Relaxed structures: VMn2Si

Biaxial strain was applied to VMn2Si in the (001) plane. Positive strain is tensile. Indices refer to the conventional cell of the ordered crystal (P4/mmm). The atoms and the rest of the lattice relaxed, so that the only stress is the imposed one.

VMn2Si (P4/mmm), spin-polarized, relaxed in PBEsol (VASP):
{"group": "P4/mmm", "cell": {"a": 3.917, "c": 2.87}, "sites": [["Mn", "2e", 0, 0.5, 0.5], ["Si", "1c", 0.5, 0.5, 0], ["V", "1a", 0, 0, 0]]}

VMn2Si (P4/mmm), spin-polarized, relaxed in WC (GPAW):
{"group": "P4/mmm", "cell": {"a": 3.933, "c": 2.884}, "sites": [["Mn", "2e", 0, 0.5, 0.5], ["Si", "1c", 0.5, 0.5, 0], ["V", "1a", 0, 0, 0]]}

VMn2Si (P4/mmm), spin-polarized, relaxed in vdW-DF2 (VASP):
{"group": "P4/mmm", "cell": {"a": 4.019, "c": 2.96}, "sites": [["Mn", "2e", 0, 0.5, 0.5], ["Si", "1c", 0.5, 0.5, 0], ["V", "1a", 0, 0, 0]]}

VMn2Si (P4/mmm), -1.5% biaxial strain in the (001) plane, spin-polarized, relaxed in PBEsol (VASP):
{"group": "P4/mmm", "cell": {"a": 3.858, "c": 2.908}, "sites": [["Mn", "2e", 0, 0.5, 0.5], ["Si", "1c", 0.5, 0.5, 0], ["V", "1a", 0, 0, 0]]}

VMn2Si (P4/mmm), -1.5% biaxial strain in the (001) plane, spin-polarized, relaxed in WC (GPAW):
{"group": "P4/mmm", "cell": {"a": 3.874, "c": 2.924}, "sites": [["Mn", "2e", 0, 0.5, 0.5], ["Si", "1c", 0.5, 0.5, 0], ["V", "1a", 0, 0, 0]]}

VMn2Si (P4/mmm), -1.5% biaxial strain in the (001) plane, spin-polarized, relaxed in vdW-DF2 (VASP):
{"group": "P4/mmm", "cell": {"a": 3.959, "c": 3.001}, "sites": [["Mn", "2e", 0, 0.5, 0.5], ["Si", "1c", 0.5, 0.5, 0], ["V", "1a", 0, 0, 0]]}

VMn2Si (P4/mmm), +1.5% biaxial strain in the (001) plane, spin-polarized, relaxed in PBEsol (VASP):
{"group": "P4/mmm", "cell": {"a": 3.976, "c": 2.836}, "sites": [["Mn", "2e", 0, 0.5, 0.5], ["Si", "1c", 0.5, 0.5, 0], ["V", "1a", 0, 0, 0]]}

VMn2Si (P4/mmm), +1.5% biaxial strain in the (001) plane, spin-polarized, relaxed in WC (GPAW):
{"group": "P4/mmm", "cell": {"a": 3.992, "c": 2.848}, "sites": [["Mn", "2e", 0, 0.5, 0.5], ["Si", "1c", 0.5, 0.5, 0], ["V", "1a", 0, 0, 0]]}

VMn2Si (P4/mmm), +1.5% biaxial strain in the (001) plane, spin-polarized, relaxed in vdW-DF2 (VASP):
{"group": "P4/mmm", "cell": {"a": 4.079, "c": 2.924}, "sites": [["Mn", "2e", 0, 0.5, 0.5], ["Si", "1c", 0.5, 0.5, 0], ["V", "1a", 0, 0, 0]]}

VMn2Si (P4/mmm), +3% biaxial strain in the (001) plane, spin-polarized, relaxed in PBEsol (VASP):
{"group": "P4/mmm", "cell": {"a": 4.034, "c": 2.803}, "sites": [["Mn", "2e", 0, 0.5, 0.5], ["Si", "1c", 0.5, 0.5, 0], ["V", "1a", 0, 0, 0]]}

VMn2Si (P4/mmm), +3% biaxial strain in the (001) plane, spin-polarized, relaxed in WC (GPAW):
{"group": "P4/mmm", "cell": {"a": 4.051, "c": 2.815}, "sites": [["Mn", "2e", 0, 0.5, 0.5], ["Si", "1c", 0.5, 0.5, 0], ["V", "1a", 0, 0, 0]]}

VMn2Si (P4/mmm), +3% biaxial strain in the (001) plane, spin-polarized, relaxed in vdW-DF2 (VASP):
{"group": "P4/mmm", "cell": {"a": 4.14, "c": 2.89}, "sites": [["Mn", "2e", 0, 0.5, 0.5], ["Si", "1c", 0.5, 0.5, 0], ["V", "1a", 0, 0, 0]]}

VMn2Si (P4/mmm), +3% biaxial strain in the (001) plane, other dimensions held, spin-polarized, relaxed in PBEsol (VASP):
{"group": "P4/mmm", "cell": {"a": 4.034, "c": 2.87}, "sites": [["Mn", "2e", 0, 0.5, 0.5], ["Si", "1c", 0.5, 0.5, 0], ["V", "1a", 0, 0, 0]]}

VMn2Si (P4/mmm), +3% biaxial strain in the (001) plane, other dimensions held, spin-polarized, relaxed in WC (GPAW):
{"group": "P4/mmm", "cell": {"a": 4.051, "c": 2.884}, "sites": [["Mn", "2e", 0, 0.5, 0.5], ["Si", "1c", 0.5, 0.5, 0], ["V", "1a", 0, 0, 0]]}

VMn2Si (P4/mmm), +3% biaxial strain in the (001) plane, other dimensions held, spin-polarized, relaxed in vdW-DF2 (VASP):
{"group": "P4/mmm", "cell": {"a": 4.14, "c": 2.96}, "sites": [["Mn", "2e", 0, 0.5, 0.5], ["Si", "1c", 0.5, 0.5, 0], ["V", "1a", 0, 0, 0]]}
